Relaxed structures: KPbF2Br

In KPbF2Br, one K atom in 6 was replaced by Rb or Ba. All runs used one cell of 30 atoms, in which the atoms and the lattice relaxed.

KPbF2Br (C2/c), relaxed in r2SCAN (our DFT code):
{"group": "C2/c", "cell": {"a": 5.992, "b": 13.063, "c": 5.789, "beta": 90.02}, "sites": [["Br", "4e", 0, 0.2453, 0.25], ["F", "8f", 0.2225, 0.5, 0.5], ["K", "4e", 0, 0.1099, 0.75], ["Pb", "4e", 0, 0.4005, 0.75]]}

KPbF2Br (started in C2/c), relaxed in PBEsol (our DFT code):
{"group": "Cmcm", "cell": {"a": 5.947, "b": 12.964, "c": 5.751}, "sites": [["Br", "4c", 0, 0.2452, 0.25], ["F", "8e", 0.224, 0.5, 0], ["K", "4c", 0, 0.1102, 0.75], ["Pb", "4c", 0, 0.3993, 0.75]]}

KPbF2Br (C2/c), relaxed in r2SCAN+rVV10 (our DFT code):
{"group": "C2/c", "cell": {"a": 5.922, "b": 12.892, "c": 5.751, "beta": 90.01}, "sites": [["Br", "4e", 0, 0.2459, 0.75], ["F", "8f", 0.2243, 0.5, 0], ["K", "4e", 0, 0.1109, 0.25], ["Pb", "4e", 0, 0.3989, 0.25]]}

KPbF2Br (C2/c), relaxed in HSE06 (our DFT code):
{"group": "C2/c", "cell": {"a": 6.068, "b": 13.241, "c": 5.821, "beta": 90.02}, "sites": [["Br", "4e", 0, 0.2442, 0.25], ["F", "8f", 0.2197, 0.5, 0.5], ["K", "4e", 0, 0.1086, 0.75], ["Pb", "4e", 0, 0.4023, 0.75]]}

KPbF2Br (C2/c), relaxed in LDA (SIESTA):
{"group": "C2/c", "cell": {"a": 5.786, "b": 12.64, "c": 5.672, "beta": 90.02}, "sites": [["Br", "4e", 0, 0.2462, 0.75], ["F", "8f", 0.23, 0.5, 0.0001], ["K", "4e", 0, 0.1084, 0.25], ["Pb", "4e", 0, 0.3945, 0.25]]}

Rb substituting for K in KPbF2Br (C2/c), 1 in 6, relaxed in r2SCAN (our DFT code):
30
Lattice="-6.0222 0 5.7961 3.0136 -6.5653 5.7986 3.0136 6.5653 5.7986" pbc="T T T"
F -1.645 0.006 2.895
K 0.001 -1.447 4.348
Br 0.001 3.194 4.348
F -4.335 0.015 5.803
F -1.666 0.003 5.795
F 1.647 0.006 5.801
K 3.025 -5.12 7.241
Pb -3.01 -1.278 7.246
Pb 2.969 -1.324 7.239
Br 2.997 3.376 7.244
Br 0.019 -3.189 7.251
K -0.009 1.446 7.254
Pb 0.047 5.241 7.256
F 4.316 -0.056 8.726
F -4.354 0.003 8.698
F -1.684 0.015 8.69
F 1.654 0.003 8.693
Pb 0.032 -5.269 10.144
K -0.013 -1.444 10.149
Pb -3.038 1.296 10.148
Pb 3.015 1.264 10.147
Br 0.007 3.277 10.108
K -2.993 5.121 10.143
Br -3.014 -3.289 10.183
F 1.713 -0.056 11.568
F -1.72 -0.038 11.573
F 4.376 0.003 11.601
Br 0.004 -3.23 13.045
Rb 0.004 1.511 13.045
F 1.727 -0.038 14.517

Rb substituting for K in KPbF2Br (C2/c), 1 in 6, relaxed in PBEsol (our DFT code):
30
Lattice="-5.9669 0 5.754 2.988 -6.5287 5.7587 2.988 6.5287 5.7587" pbc="T T T"
F -1.619 0.006 2.876
K 0.002 -1.448 4.318
Br 0.002 3.171 4.318
F -4.305 0.015 5.76
F -1.638 0.005 5.755
F 1.624 0.006 5.76
K 2.998 -5.084 7.19
Br 0.015 -3.172 7.202
Pb -2.981 -1.284 7.195
Pb 2.947 -1.33 7.186
K -0.005 1.445 7.204
Br 2.977 3.356 7.192
Pb 0.046 5.198 7.209
F -4.325 0.005 8.635
F -1.657 0.015 8.63
F 1.632 0.001 8.632
F 4.294 -0.056 8.663
Br 0.019 3.258 10.037
Pb 0.036 -5.224 10.074
Br -2.993 -3.27 10.112
K -0.011 -1.444 10.078
Pb -3.011 1.304 10.075
Pb 2.99 1.268 10.077
K -2.963 5.084 10.071
F 1.687 -0.056 11.49
F -1.689 -0.034 11.493
F 4.349 0.001 11.521
Br 0.007 -3.215 12.954
Rb 0.007 1.515 12.954
F 1.702 -0.034 14.414

Rb substituting for K in KPbF2Br (C2/c), 1 in 6, relaxed in r2SCAN+rVV10 (our DFT code):
30
Lattice="-5.9654 0 5.7716 2.9804 -6.4581 5.7692 2.9804 6.4581 5.7692" pbc="T T T"
F -1.624 0.004 2.885
K -0.001 -1.437 4.327
Br -0.001 3.151 4.327
F -4.304 0.011 5.78
F -1.646 -0.005 5.769
F 1.621 0.004 5.77
K 2.991 -5.028 7.21
Br 0.032 -3.146 7.221
Pb -2.984 -1.283 7.213
Pb 2.94 -1.321 7.207
K -0.013 1.43 7.214
Br 2.947 3.312 7.203
Pb 0.039 5.137 7.217
F -1.663 0.011 8.646
F 1.626 0.009 8.65
F -4.322 -0.005 8.658
F 4.278 -0.046 8.685
Br -0.002 3.217 10.049
Pb 0.023 -5.162 10.097
Br -2.985 -3.241 10.147
K -0.015 -1.428 10.098
Pb -3.01 1.297 10.099
Pb 2.979 1.276 10.097
K -2.973 5.03 10.098
F -1.698 -0.036 11.516
F 1.68 -0.046 11.508
F 4.333 0.009 11.543
Br -0.003 -3.175 12.982
Rb -0.003 1.496 12.982
F 1.691 -0.036 14.449

Rb substituting for K in KPbF2Br (C2/c), 1 in 6, relaxed in HSE06 (our DFT code):
30
Lattice="-6.0896 0 5.8206 3.0498 -6.6755 5.8257 3.0498 6.6755 5.8257" pbc="T T T"
F -1.675 0.005 2.908
K 0.003 -1.465 4.368
Br 0.003 3.219 4.368
F -4.364 0.018 5.827
F -1.696 0.004 5.821
F 1.68 0.005 5.828
K 3.062 -5.22 7.271
Br 0.01 -3.229 7.286
Pb -3.042 -1.273 7.278
Pb 3.004 -1.322 7.267
K -0.007 1.456 7.291
Br 3.045 3.447 7.275
Pb 0.051 5.354 7.295
F -4.389 0.004 8.736
F -1.721 0.018 8.73
F 1.69 -0.002 8.734
F 4.354 -0.059 8.764
Br 0.021 3.328 10.149
Pb 0.045 -5.382 10.191
Br -3.056 -3.347 10.233
K -0.016 -1.455 10.2
Pb -3.08 1.293 10.192
Pb 3.052 1.251 10.194
K -3.018 5.22 10.182
F 1.75 -0.059 11.623
F -1.754 -0.032 11.63
F 4.415 -0.002 11.653
Br 0.008 -3.279 13.104
Rb 0.008 1.534 13.104
F 1.769 -0.032 14.578

Rb substituting for K in KPbF2Br (C2/c), 1 in 6, relaxed in LDA (SIESTA):
30
Lattice="-5.8173 0 5.6901 2.9083 -6.3331 5.6897 2.9083 6.3331 5.6897" pbc="T T T"
F -1.556 0.002 2.847
K 0 -1.379 4.267
Br 0 3.098 4.267
F -4.233 0.006 5.701
F -1.571 -0.011 5.689
F 1.555 0.002 5.688
K 2.917 -4.965 7.117
Br 0.046 -3.094 7.124
Pb -2.909 -1.315 7.112
Pb 2.879 -1.345 7.111
K -0.009 1.368 7.108
Br 2.862 3.239 7.101
Pb 0.029 4.988 7.114
F -4.246 -0.011 8.536
F -1.585 0.006 8.524
F 1.559 0.013 8.531
F 4.214 -0.037 8.563
Br 0.002 3.147 9.898
Pb 0.02 -5.006 9.96
Br -2.912 -3.186 10.017
K -0.009 -1.37 9.951
Pb -2.929 1.327 9.955
Pb 2.908 1.316 9.957
K -2.901 4.963 9.963
F -1.614 -0.032 11.351
F 1.602 -0.037 11.351
F 4.257 0.013 11.383
Br -0.001 -3.117 12.802
Rb -0.001 1.45 12.802
F 1.613 -0.032 14.253

Ba substituting for K in KPbF2Br (C2/c), 1 in 6, relaxed in r2SCAN (our DFT code):
30
Lattice="-5.8892 0 5.7232 3.0539 -6.7393 5.8358 3.0539 6.7393 5.8358" pbc="T T T"
F -1.624 -0.007 2.918
K 0.055 -1.456 4.349
Br 0.055 3.251 4.349
F -4.224 0.03 5.752
F -1.53 0.046 5.811
F 1.733 -0.007 5.78
K 3.003 -5.264 7.234
Br 0.089 -3.349 7.166
Pb 3.11 -1.362 7.205
Pb -2.89 -1.231 7.21
Br -2.89 3.23 7.21
K 0.16 1.476 7.3
Pb 0.053 5.377 7.329
Br 3.074 3.39 7.367
F -4.25 0.046 8.61
F -1.556 0.03 8.669
F 1.896 -0.034 8.683
Pb -2.934 1.37 10.046
Br -2.681 -3.268 10.059
K 0.161 -1.469 10.082
Pb 0.208 -5.369 10.21
Pb 3.109 1.407 10.185
Br -0.045 3.471 10.197
K -2.888 5.27 10.175
F -1.479 0.142 11.524
F 4.322 -0.034 11.686
F 1.574 -0.303 11.863
Ba 0.164 1.519 13.046
F -1.246 -0.303 14.23
F 1.807 0.142 14.568

Ba substituting for K in KPbF2Br (C2/c), 1 in 6, relaxed in PBEsol (our DFT code):
30
Lattice="-5.9431 0 5.7656 2.9822 -6.5933 5.7765 2.9822 6.5933 5.7765" pbc="T T T"
F -1.667 -0.016 2.899
K 0.005 -1.439 4.33
Br 0.005 3.25 4.33
F -4.294 0.012 5.74
F -1.592 0.007 5.804
F 1.677 -0.016 5.761
K 2.945 -5.169 7.188
Br -0.039 -3.332 7.172
Pb -2.966 -1.252 7.212
Pb 2.988 -1.348 7.205
K 0.048 1.425 7.248
Br -2.966 3.243 7.212
Pb 0.005 5.245 7.23
Br 3.032 3.261 7.264
F -4.34 0.007 8.621
F 4.4 0.003 8.59
F -1.638 0.012 8.685
F 1.701 -0.046 8.68
Pb 0.071 -5.245 10.145
Br -2.927 -3.311 10.08
K 0.012 -1.466 10.087
Pb -3.021 1.348 10.057
Pb 2.987 1.345 10.106
Br -0.024 3.282 10.122
K -2.962 5.127 10.114
F 4.274 -0.046 11.532
F 1.575 0.003 11.622
F -1.57 0.091 11.554
Ba 0.016 1.527 12.989
F 1.602 0.091 14.423

Ba substituting for K in KPbF2Br (C2/c), 1 in 6, relaxed in r2SCAN+rVV10 (our DFT code):
30
Lattice="-5.8169 0 5.6649 3.0371 -6.6394 5.7977 3.0371 6.6394 5.7977" pbc="T T T"
F -1.587 -0.016 2.887
K 0.064 -1.456 4.315
Br 0.064 3.227 4.315
F -4.176 0.02 5.692
F 1.716 -0.016 5.743
F -1.492 0.051 5.762
Br 0.106 -3.286 7.139
Pb -2.844 -1.236 7.148
Br -2.844 3.202 7.148
K 2.995 -5.174 7.184
Pb 3.083 -1.374 7.171
K 0.171 1.465 7.243
Br 3.059 3.353 7.289
Pb 0.083 5.265 7.257
F -4.196 0.051 8.533
F -1.512 0.02 8.603
F 1.87 -0.021 8.631
Br -2.663 -3.222 9.997
K 0.173 -1.463 10.013
Pb -2.88 1.368 9.971
Pb 0.229 -5.271 10.122
Pb 3.101 1.397 10.113
Br 0.012 3.417 10.095
K -2.825 5.176 10.079
F -1.433 0.134 11.438
F 4.333 -0.021 11.595
F 1.603 -0.297 11.748
Ba 0.193 1.509 12.945
F -1.217 -0.297 14.142
F 1.819 0.134 14.452

Ba substituting for K in KPbF2Br (C2/c), 1 in 6, relaxed in HSE06 (our DFT code):
30
Lattice="-5.9523 0 5.76 3.0782 -6.8509 5.8647 3.0782 6.8509 5.8647" pbc="T T T"
F -1.66 0.002 2.939
K 0.051 -1.445 4.372
Br 0.051 3.259 4.372
F -4.258 0.03 5.792
F -1.567 0.034 5.846
F 1.762 0.002 5.805
Br 0.08 -3.414 7.163
Pb 3.153 -1.335 7.23
K 3.022 -5.361 7.274
Pb -2.925 -1.234 7.252
K 0.158 1.49 7.336
Br -2.925 3.244 7.252
Br 3.1 3.437 7.446
Pb 0.027 5.516 7.379
F -4.284 0.034 8.659
F -1.592 0.03 8.712
F 1.945 -0.035 8.729
Br -2.663 -3.35 10.096
K 0.164 -1.476 10.125
Pb -2.974 1.38 10.085
Pb 3.129 1.454 10.237
K -2.936 5.375 10.244
Pb 0.202 -5.471 10.284
Br -0.109 3.501 10.273
F -1.514 0.167 11.59
F 4.314 -0.035 11.745
F 1.544 -0.322 11.958
Ba 0.153 1.527 13.117
F -1.238 -0.322 14.276
F 1.82 0.167 14.644

Ba substituting for K in KPbF2Br (C2/c), 1 in 6, relaxed in LDA (SIESTA):
30
Lattice="-5.7855 0 5.6758 2.9293 -6.4098 5.7146 2.9293 6.4098 5.7146" pbc="T T T"
F -1.567 -0.02 2.854
K 0.018 -1.384 4.276
Br 0.018 3.163 4.276
F -4.207 0.016 5.658
F -1.497 0.018 5.72
F 1.603 -0.02 5.699
K 2.899 -5.045 7.108
Br 0.012 -3.207 7.098
Pb 2.911 -1.392 7.124
Pb -2.874 -1.259 7.114
Br -2.874 3.197 7.114
Pb 0.054 5.018 7.143
K 0.066 1.365 7.159
Br 2.953 3.203 7.17
F 4.33 -0.055 8.512
F -4.252 0.018 8.508
F -1.542 0.016 8.571
F 1.64 -0.026 8.576
Pb -2.933 1.369 9.93
Pb 0.113 -5.041 10.013
Br -2.827 -3.206 9.964
K 0.033 -1.397 9.959
Pb 2.948 1.35 9.991
Br 0.007 3.204 9.979
K -2.853 5.013 9.984
F 4.255 -0.026 11.406
F -1.499 0.068 11.396
F 1.565 -0.055 11.47
Ba 0.055 1.458 12.829
F 1.608 0.068 14.262
